Relaxed structures: La2AgZnSb4

Biaxial strain was applied to La2AgZnSb4 in the (001) plane. Positive strain is tensile. The atoms and the rest of the lattice relaxed, so that the only stress is the imposed one.

La2AgZnSb4 (P-4m2), relaxed in r2SCAN (VASP):
{"group": "P-4m2", "cell": {"a": 4.438, "c": 10.834}, "sites": [["Ag", "1b", 0.5, 0.5, 0], ["La", "2g", 0, 0.5, 0.2692], ["Sb", "1c", 0.5, 0.5, 0.5], ["Sb", "1d", 0, 0, 0.5], ["Sb", "2g", 0, 0.5, 0.837], ["Zn", "1a", 0, 0, 0]]}

La2AgZnSb4 (P-4m2), relaxed in RPBE (SIESTA):
{"group": "P-4m2", "cell": {"a": 4.519, "c": 10.928}, "sites": [["Ag", "1b", 0.5, 0.5, 0], ["La", "2g", 0, 0.5, 0.2675], ["Sb", "1c", 0.5, 0.5, 0.5], ["Sb", "1d", 0, 0, 0.5], ["Sb", "2g", 0, 0.5, 0.8317], ["Zn", "1a", 0, 0, 0]]}

La2AgZnSb4 (P-4m2), -1% biaxial strain in the (001) plane, relaxed in r2SCAN (VASP):
{"group": "P-4m2", "cell": {"a": 4.394, "c": 10.949}, "sites": [["Ag", "1b", 0.5, 0.5, 0], ["La", "2g", 0, 0.5, 0.2703], ["Sb", "1c", 0.5, 0.5, 0.5], ["Sb", "1d", 0, 0, 0.5], ["Sb", "2g", 0, 0.5, 0.837], ["Zn", "1a", 0, 0, 0]]}

La2AgZnSb4 (P-4m2), -1% biaxial strain in the (001) plane, relaxed in PBE (Quantum ESPRESSO):
{"group": "P-4m2", "cell": {"a": 4.419, "c": 10.838}, "sites": [["Ag", "1b", 0.5, 0.5, 0], ["La", "2g", 0, 0.5, 0.2675], ["Sb", "1c", 0.5, 0.5, 0.5], ["Sb", "1d", 0, 0, 0.5], ["Sb", "2g", 0, 0.5, 0.8322], ["Zn", "1a", 0, 0, 0]]}

La2AgZnSb4 (P-4m2), -1% biaxial strain in the (001) plane, relaxed in RPBE (SIESTA):
{"group": "P-4m2", "cell": {"a": 4.474, "c": 11.038}, "sites": [["Ag", "1b", 0.5, 0.5, 0], ["La", "2g", 0, 0.5, 0.2686], ["Sb", "1c", 0.5, 0.5, 0.5], ["Sb", "1d", 0, 0, 0.5], ["Sb", "2g", 0, 0.5, 0.8318], ["Zn", "1a", 0, 0, 0]]}

La2AgZnSb4 (P-4m2), -2% biaxial strain in the (001) plane, relaxed in r2SCAN (VASP):
{"group": "P-4m2", "cell": {"a": 4.349, "c": 11.066}, "sites": [["Ag", "1b", 0.5, 0.5, 0], ["La", "2g", 0, 0.5, 0.2714], ["Sb", "1c", 0.5, 0.5, 0.5], ["Sb", "1d", 0, 0, 0.5], ["Sb", "2g", 0, 0.5, 0.837], ["Zn", "1a", 0, 0, 0]]}

La2AgZnSb4 (P-4m2), -2% biaxial strain in the (001) plane, relaxed in PBE (Quantum ESPRESSO):
{"group": "P-4m2", "cell": {"a": 4.374, "c": 10.96}, "sites": [["Ag", "1b", 0.5, 0.5, 0], ["La", "2g", 0, 0.5, 0.2687], ["Sb", "1c", 0.5, 0.5, 0.5], ["Sb", "1d", 0, 0, 0.5], ["Sb", "2g", 0, 0.5, 0.8325], ["Zn", "1a", 0, 0, 0]]}

La2AgZnSb4 (P-4m2), -2% biaxial strain in the (001) plane, relaxed in RPBE (SIESTA):
{"group": "P-4m2", "cell": {"a": 4.429, "c": 11.156}, "sites": [["Ag", "1b", 0.5, 0.5, 0], ["La", "2g", 0, 0.5, 0.2699], ["Sb", "1c", 0.5, 0.5, 0.5], ["Sb", "1d", 0, 0, 0.5], ["Sb", "2g", 0, 0.5, 0.8317], ["Zn", "1a", 0, 0, 0]]}

La2AgZnSb4 (P-4m2), -3% biaxial strain in the (001) plane, relaxed in r2SCAN (VASP):
{"group": "P-4m2", "cell": {"a": 4.305, "c": 11.187}, "sites": [["Ag", "1b", 0.5, 0.5, 0], ["La", "2g", 0, 0.5, 0.2725], ["Sb", "1c", 0.5, 0.5, 0.5], ["Sb", "1d", 0, 0, 0.5], ["Sb", "2g", 0, 0.5, 0.8372], ["Zn", "1a", 0, 0, 0]]}

La2AgZnSb4 (P-4m2), -3% biaxial strain in the (001) plane, relaxed in PBE (Quantum ESPRESSO):
{"group": "P-4m2", "cell": {"a": 4.329, "c": 11.084}, "sites": [["Ag", "1b", 0.5, 0.5, 0], ["La", "2g", 0, 0.5, 0.2699], ["Sb", "1c", 0.5, 0.5, 0.5], ["Sb", "1d", 0, 0, 0.5], ["Sb", "2g", 0, 0.5, 0.8328], ["Zn", "1a", 0, 0, 0]]}

La2AgZnSb4 (P-4m2), -3% biaxial strain in the (001) plane, relaxed in RPBE (SIESTA):
{"group": "P-4m2", "cell": {"a": 4.384, "c": 11.285}, "sites": [["Ag", "1b", 0.5, 0.5, 0], ["La", "2g", 0, 0.5, 0.2712], ["Sb", "1c", 0.5, 0.5, 0.5], ["Sb", "1d", 0, 0, 0.5], ["Sb", "2g", 0, 0.5, 0.832], ["Zn", "1a", 0, 0, 0]]}

La2AgZnSb4 (P-4m2), -3% biaxial strain in the (001) plane, other dimensions held, relaxed in r2SCAN (VASP):
{"group": "P-4m2", "cell": {"a": 4.305, "c": 10.833}, "sites": [["Ag", "1b", 0.5, 0.5, 0], ["La", "2g", 0, 0.5, 0.2695], ["Sb", "1c", 0.5, 0.5, 0.5], ["Sb", "1d", 0, 0, 0.5], ["Sb", "2g", 0, 0.5, 0.8349], ["Zn", "1a", 0, 0, 0]]}

La2AgZnSb4 (P-4m2), -3% biaxial strain in the (001) plane, other dimensions held, relaxed in PBE (Quantum ESPRESSO):
{"group": "P-4m2", "cell": {"a": 4.329, "c": 10.711}, "sites": [["Ag", "1b", 0.5, 0.5, 0], ["La", "2g", 0, 0.5, 0.2668], ["Sb", "1c", 0.5, 0.5, 0.5], ["Sb", "1d", 0, 0, 0.5], ["Sb", "2g", 0, 0.5, 0.83], ["Zn", "1a", 0, 0, 0]]}

La2AgZnSb4 (P-4m2), -3% biaxial strain in the (001) plane, other dimensions held, relaxed in RPBE (SIESTA):
{"group": "P-4m2", "cell": {"a": 4.384, "c": 10.929}, "sites": [["Ag", "1b", 0.5, 0.5, 0], ["La", "2g", 0, 0.5, 0.2677], ["Sb", "1c", 0.5, 0.5, 0.5], ["Sb", "1d", 0, 0, 0.5], ["Sb", "2g", 0, 0.5, 0.83], ["Zn", "1a", 0, 0, 0]]}
